Tetragonal Ta4Ru from first principles

The starting structure is a calculated one from the Alexandria database (agm003195104).

How was it computed?
The geometry is from r2SCAN (our DFT code, 500 eV cutoff) under symmetry constraints. Single-point runs followed with the hybrid HSE06 (our DFT code). Values from PBEsol (our DFT code) and the machine-learned potential PET-MAD-S 1.6 follow a separate relaxation.

Computing times, on virtual CPUs of a shared AMD EPYC server
Method | k-points | One run
r2SCAN (our DFT code) | 12×12×12 | 71 s on 1 CPU
r2SCAN (VASP) | 12×12×12 | not given
PBEsol (our DFT code) | 12×12×12 | 58 s on 1 CPU
mBEEF (VASP) | 12×12×12 | not given
r2SCAN+D3(BJ) (our DFT code) | 12×12×12 | 45 s on 1 CPU
HSE06 (our DFT code) | 11×11×11 | 81 s on 12 CPUs
HSE12s (our DFT code) | 11×11×11 | 95 s on 12 CPUs
PET-MAD-S 1.6 | n/a | under 1 s on 1 CPU
PBEsol+DMFT (w2dynamics) | 12×12×12 | not given
One run is the wall time to compute the 5-atom cell from scratch, at fixed geometry with those k-points, plus any analysis of its bands, orbitals and charges, which differs between methods. DMFT's k-points and times are for primitive cells, which can have fewer atoms, and one run covers its bands and all the iterations of its loop.

HSE06 tends to make a metal's bands too wide and its moments too large, so a GGA is often nearer to measurement. The density of states is a broadened average over interpolated bands, and can be 20% or more from the value at the Fermi level itself.

Where are the atoms?
The crystal is tetragonal, I4/m (No. 87), with a = 7.291 Å, c = 3.201 Å. Its sites are Ru 2a (0, 0, 0); Ta 8h (0.206, 0.404, 0).

What is known of its stability?
At 0 K, PBEsol finds no imaginary vibration at the zone centre.

What does the calculation predict?
Formation energy (eV/atom): r2SCAN gives −0.250, PBEsol gives −0.214, PET-MAD-S 1.6 gives −0.188
Volume per atom (Å³): r2SCAN gives 17.01, PBEsol gives 16.70, PET-MAD-S 1.6 gives 17.01
Bulk modulus (GPa): PBEsol gives 235, PET-MAD-S 1.6 gives 169
Density of states at E_F (states/eV per atom): r2SCAN gives 0.59, HSE06 gives 0.50, PBEsol gives 0.63
Shear modulus (GPa): PBEsol gives 83, PET-MAD-S 1.6 gives 83
Debye temperature from elasticity (K): PBEsol gives 295, PET-MAD-S 1.6 gives 294
Highest phonon at Γ (cm⁻¹): PBEsol gives 200, PET-MAD-S 1.6 gives 183

It has no band gap in r2SCAN, and the states at the Fermi level are mainly Ta d. It has none in HSE06 or HSE12s either. Dynamical mean-field theory (PBEsol+DMFT in w2dynamics; U = 4.7 eV and J = 0.62 eV on Ru d) describes the paramagnet at 600 K. Such results depend on U and J. The paramagnet is a Fermi liquid. It has a mass enhancement of 1.0 and no large unscreened d moment.